Relaxed structures: TaV2Si6

Hydrostatic pressure was applied to TaV2Si6. The atoms and the lattice relaxed at each pressure.

TaV2Si6 (C222), relaxed in PBEsol (VASP):
{"group": "C222", "cell": {"a": 4.641, "b": 7.971, "c": 6.4}, "sites": [["Si", "4g", 0, 0.3379, 0], ["Si", "8l", 0.2387, 0.416, 0.34], ["Ta", "2a", 0, 0, 0], ["V", "4k", 0.25, 0.25, 0.6689]]}

TaV2Si6 (C222), relaxed in SG4 (VASP):
{"group": "C222", "cell": {"a": 4.637, "b": 7.963, "c": 6.399}, "sites": [["Si", "4g", 0, 0.338, 0], ["Si", "8l", 0.2387, 0.416, 0.3399], ["Ta", "2a", 0, 0, 0], ["V", "4k", 0.25, 0.25, 0.6689]]}

TaV2Si6 (C222), at 2.5 GPa, relaxed in r2SCAN (VASP):
{"group": "C222", "cell": {"a": 4.632, "b": 7.95, "c": 6.38}, "sites": [["Si", "4g", 0, 0.3386, 0], ["Si", "8l", 0.2373, 0.4161, 0.34], ["Ta", "2a", 0, 0, 0], ["V", "4k", 0.25, 0.25, 0.6689]]}

TaV2Si6 (C222), at 2.5 GPa, relaxed in PBEsol (VASP):
{"group": "C222", "cell": {"a": 4.619, "b": 7.934, "c": 6.377}, "sites": [["Si", "4g", 0, 0.3379, 0], ["Si", "8l", 0.2388, 0.4159, 0.34], ["Ta", "2a", 0, 0, 0], ["V", "4k", 0.25, 0.25, 0.6689]]}

TaV2Si6 (C222), at 2.5 GPa, relaxed in SG4 (VASP):
{"group": "C222", "cell": {"a": 4.615, "b": 7.927, "c": 6.376}, "sites": [["Si", "4g", 0, 0.3379, 0], ["Si", "8l", 0.2387, 0.416, 0.34], ["Ta", "2a", 0, 0, 0], ["V", "4k", 0.25, 0.25, 0.6689]]}

TaV2Si6 (C222), at 5 GPa, relaxed in r2SCAN (VASP):
{"group": "C222", "cell": {"a": 4.611, "b": 7.916, "c": 6.358}, "sites": [["Si", "4g", 0, 0.3385, 0], ["Si", "8l", 0.2375, 0.416, 0.3401], ["Ta", "2a", 0, 0, 0], ["V", "4k", 0.25, 0.25, 0.6689]]}

TaV2Si6 (C222), at 5 GPa, relaxed in PBEsol (VASP):
{"group": "C222", "cell": {"a": 4.598, "b": 7.9, "c": 6.355}, "sites": [["Si", "4g", 0, 0.3378, 0], ["Si", "8l", 0.2389, 0.4159, 0.3401], ["Ta", "2a", 0, 0, 0], ["V", "4k", 0.25, 0.25, 0.6689]]}

TaV2Si6 (C222), at 5 GPa, relaxed in SG4 (VASP):
{"group": "C222", "cell": {"a": 4.594, "b": 7.894, "c": 6.355}, "sites": [["Si", "4g", 0, 0.3379, 0], ["Si", "8l", 0.2388, 0.4159, 0.3401], ["Ta", "2a", 0, 0, 0], ["V", "4k", 0.25, 0.25, 0.6689]]}

TaV2Si6 (C222), at 7.5 GPa, relaxed in r2SCAN (VASP):
{"group": "C222", "cell": {"a": 4.591, "b": 7.884, "c": 6.338}, "sites": [["Si", "4g", 0, 0.3385, 0], ["Si", "8l", 0.2376, 0.416, 0.3402], ["Ta", "2a", 0, 0, 0], ["V", "4k", 0.25, 0.25, 0.6689]]}

TaV2Si6 (C222), at 7.5 GPa, relaxed in PBEsol (VASP):
{"group": "C222", "cell": {"a": 4.578, "b": 7.868, "c": 6.335}, "sites": [["Si", "4g", 0, 0.3378, 0], ["Si", "8l", 0.239, 0.4158, 0.3401], ["Ta", "2a", 0, 0, 0], ["V", "4k", 0.25, 0.25, 0.6689]]}

TaV2Si6 (C222), at 7.5 GPa, relaxed in SG4 (VASP):
{"group": "C222", "cell": {"a": 4.575, "b": 7.862, "c": 6.334}, "sites": [["Si", "4g", 0, 0.3379, 0], ["Si", "8l", 0.2389, 0.4159, 0.3401], ["Ta", "2a", 0, 0, 0], ["V", "4k", 0.25, 0.25, 0.6689]]}
